Crystal record: BaPtZnGa2 (I-4m2)

BaPtZnGa2 was modelled from BaAuZnGa2 (I-4m2) by replacing Au by Pt.

r2SCAN: meta-GGA DFT (our DFT code), gave the structure
HSE06: hybrid DFT (our DFT code), relaxed for itself

Computing times, on virtual CPUs of a shared AMD EPYC server
Method | k-points | One run
r2SCAN (our DFT code) | 8×8×8 | 50 s on 1 CPU
rMS-RPBEl (VASP) | 8×8×8 | not given
r2SCAN+SOC (our DFT code) | 8×8×8 | 1.7 min on 1 CPU
HSE06 (our DFT code) | 7×7×7 | 65 s on 4 CPUs
One run is the wall time to compute the 5-atom cell from scratch, at fixed geometry with those k-points, plus any analysis of its bands, orbitals and charges, which differs between methods.

A machine-learned potential finds that this structure, once disturbed, distorts and gains at least 20 meV per atom. The plasma energy is the unscreened one, from the bands' slopes on the Fermi surface, which was sampled on a fine grid of its own, and not on the k-mesh. It is not the plasmon's energy, which is shifted by transitions between bands. Among metals that have been measured, Drude fits to optical data mostly come within 10% of such values for simple and noble metals. They are up to about 40% lower for transition metals and their compounds, and lower still for strongly correlated ones. The mean over directions is a root mean square. Spin-orbit coupling can matter with Pt: in tests on metals with 5d elements, it lowered the plasma energy by 5% typically and 17% at most. The product ρλ of resistivity and mean free path follows from the Fermi surface alone, which was sampled on a fine grid of its own, and not on the k-mesh. It assumes one mean free path λ for all electrons, and gives neither ρ nor λ by itself. The smaller it is, the less resistivity a thin film's or wire's surfaces add. As a guide to real films it is rough: among metals that have been measured, fits to resistivity against thickness match it for some, and are larger for most, at times tenfold. The mean over directions is a harmonic one, and can be far from the value in any one direction: here the values in the basal plane and along c differ by a factor of up to 1.7. Spin-orbit coupling can matter with Pt: in tests on W and Pt, it raised ρλ by 10 to 25%. HSE06 tends to make a metal's bands too wide and its moments too large, so a GGA is often nearer to measurement.

Tetragonal, I-4m2 (No. 119), with a = 4.529 Å, c = 10.678 Å
Zn 2c (0, 1/2, 1/4)
Ga 4e (0, 0, 0.3610)
Ba 2a (0, 0, 0)
Pt 2d (1/2, 0, 1/4)

At 0 K, PBEsol in our DFT code finds it unstable, with imaginary vibration at the zone centre (down to 29i cm⁻¹).

Property | r2SCAN | HSE06
Formation energy (eV/atom) | −0.585 | −0.578
Volume per atom (Å³) | 21.91 | 22.08
Drude plasma energy (mean over directions), in eV | 4.72 | n/a
Resistivity times mean free path, ρλ (mean over directions), in 10⁻¹⁶ Ω m² | 15.9 | n/a

It has no band gap in r2SCAN. It has none in HSE06 either.